Relaxed structures: Ta2RuAl3

Films of Ta2RuAl3 with (10-10) faces were cut to different thicknesses. Each has the bulk's composition, and bare surfaces. Indices refer to the conventional cell of the ordered crystal (P63/mmc). The in-plane lattice was held at the bulk's, and all atoms relaxed.

The (10-10) surface of Ta2RuAl3 (P63/mmc), 4.4 Å film, relaxed in r2SCAN:
12
Lattice="5.1167 0 0 0 8.0739 0 0 0 15.9866" pbc="T T F"
Al 2.558 2.018 6.53
Ta 0 0.566 6.874
Ta 0 3.471 6.874
Al 1.238 6.055 7.048
Al 3.879 6.055 7.048
Ru 2.558 0 7.993
Ru 2.558 4.037 7.993
Al 1.238 2.018 8.939
Al 3.879 2.018 8.939
Ta 0 4.603 9.113
Ta 0 7.508 9.113
Al 2.558 6.055 9.457

The (10-10) surface of Ta2RuAl3 (P63/mmc), 4.4 Å film, relaxed in PBEsol:
12
Lattice="5.107 0 0 0 8.0255 0 0 0 15.9866" pbc="T T F"
Al 2.553 2.006 6.523
Ta 0 0.578 6.889
Ta 0 3.435 6.889
Al 1.239 6.019 7.025
Al 3.868 6.019 7.025
Ru 2.553 0 7.993
Ru 2.553 4.013 7.993
Al 1.239 2.006 8.962
Al 3.868 2.006 8.962
Ta 0 4.591 9.097
Ta 0 7.448 9.097
Al 2.553 6.019 9.464

The (10-10) surface of Ta2RuAl3 (P63/mmc), 8.8 Å film, relaxed in r2SCAN:
24
Lattice="5.1167 0 0 0 8.0739 0 0 0 20.4096" pbc="T T F"
Al 2.558 2.018 6.346
Ta 0 0.558 6.863
Ta 0 3.479 6.863
Al 1.233 6.055 7.074
Al 3.884 6.055 7.074
Ru 2.558 4.045 7.82
Ru 2.558 8.066 7.82
Al 1.285 2.018 8.826
Al 3.831 2.018 8.826
Al 2.558 6.055 9.368
Ta 0 4.538 9.519
Ta 0 7.572 9.519
Ta 2.558 0.501 10.891
Ta 2.558 3.535 10.891
Al 0 2.018 11.042
Al 1.273 6.055 11.584
Al 3.844 6.055 11.584
Ru 0 0.008 12.59
Ru 0 4.029 12.59
Al 1.325 2.018 13.335
Al 3.791 2.018 13.335
Ta 2.558 4.594 13.546
Ta 2.558 7.516 13.546
Al 0 6.055 14.064

The (10-10) surface of Ta2RuAl3 (P63/mmc), 8.8 Å film, relaxed in PBEsol:
24
Lattice="5.107 0 0 0 8.0255 0 0 0 20.4096" pbc="T T F"
Al 2.553 2.006 6.345
Ta 0 0.555 6.883
Ta 0 3.457 6.883
Al 1.231 6.019 7.062
Al 3.876 6.019 7.062
Ru 2.553 4.02 7.835
Ru 2.553 8.018 7.835
Al 1.284 2.006 8.834
Al 3.823 2.006 8.834
Al 2.553 6.019 9.368
Ta 0 4.517 9.517
Ta 0 7.521 9.517
Ta 2.553 0.504 10.893
Ta 2.553 3.509 10.893
Al 0 2.006 11.042
Al 1.27 6.019 11.575
Al 3.837 6.019 11.575
Ru 0 0.007 12.575
Ru 0 4.005 12.575
Al 1.322 2.006 13.348
Al 3.785 2.006 13.348
Ta 2.553 4.568 13.526
Ta 2.553 7.47 13.526
Al 0 6.019 14.065

The (10-10) surface of Ta2RuAl3 (P63/mmc), 13.3 Å film, relaxed in r2SCAN:
36
Lattice="5.1167 0 0 0 8.0739 0 0 0 24.8326" pbc="T T F"
Al 2.558 2.018 6.343
Ta 0 0.551 6.846
Ta 0 3.486 6.846
Al 1.232 6.055 7.089
Al 3.885 6.055 7.089
Ru 2.558 4.049 7.836
Ru 2.558 8.062 7.836
Al 1.293 2.018 8.794
Al 3.824 2.018 8.794
Al 2.558 6.055 9.398
Ta 0 4.548 9.484
Ta 0 7.563 9.484
Ta 2.558 0.54 10.921
Ta 2.558 3.497 10.921
Al 0 2.018 10.955
Al 1.299 6.055 11.638
Al 3.817 6.055 11.638
Ru 0 0 12.416
Ru 0 4.037 12.416
Al 1.299 2.018 13.195
Al 3.817 2.018 13.195
Ta 2.558 4.577 13.912
Al 0 6.055 13.877
Ta 2.558 7.534 13.912
Ta 0 0.511 15.349
Ta 0 3.526 15.349
Al 2.558 2.018 15.434
Al 1.293 6.055 16.038
Al 3.824 6.055 16.038
Ru 2.558 0.012 16.997
Ru 2.558 4.025 16.997
Al 1.232 2.018 17.744
Al 3.885 2.018 17.744
Ta 0 4.588 17.987
Ta 0 7.523 17.987
Al 2.558 6.055 18.49

The (10-10) surface of Ta2RuAl3 (P63/mmc), 13.3 Å film, relaxed in PBEsol:
36
Lattice="5.107 0 0 0 8.0255 0 0 0 24.8326" pbc="T T F"
Al 2.553 2.006 6.347
Ta 0 0.549 6.872
Ta 0 3.464 6.872
Al 1.23 6.019 7.082
Al 3.877 6.019 7.082
Ru 2.553 4.024 7.854
Ru 2.553 8.014 7.854
Al 1.292 2.006 8.807
Al 3.815 2.006 8.807
Al 2.553 6.019 9.404
Ta 0 4.523 9.49
Ta 0 7.515 9.49
Ta 2.553 0.539 10.926
Ta 2.553 3.473 10.926
Al 0 2.006 10.957
Al 1.299 6.019 11.637
Al 3.808 6.019 11.637
Ru 0 0 12.416
Ru 0 4.013 12.416
Al 1.299 2.006 13.195
Al 3.808 2.006 13.195
Ta 2.553 4.552 13.907
Al 0 6.019 13.875
Ta 2.553 7.486 13.907
Ta 0 0.511 15.343
Ta 0 3.502 15.343
Al 2.553 2.006 15.429
Al 1.292 6.019 16.025
Al 3.815 6.019 16.025
Ru 2.553 0.012 16.979
Ru 2.553 4.001 16.979
Al 1.23 2.006 17.751
Al 3.877 2.006 17.751
Ta 0 4.562 17.961
Ta 0 7.476 17.961
Al 2.553 6.019 18.486
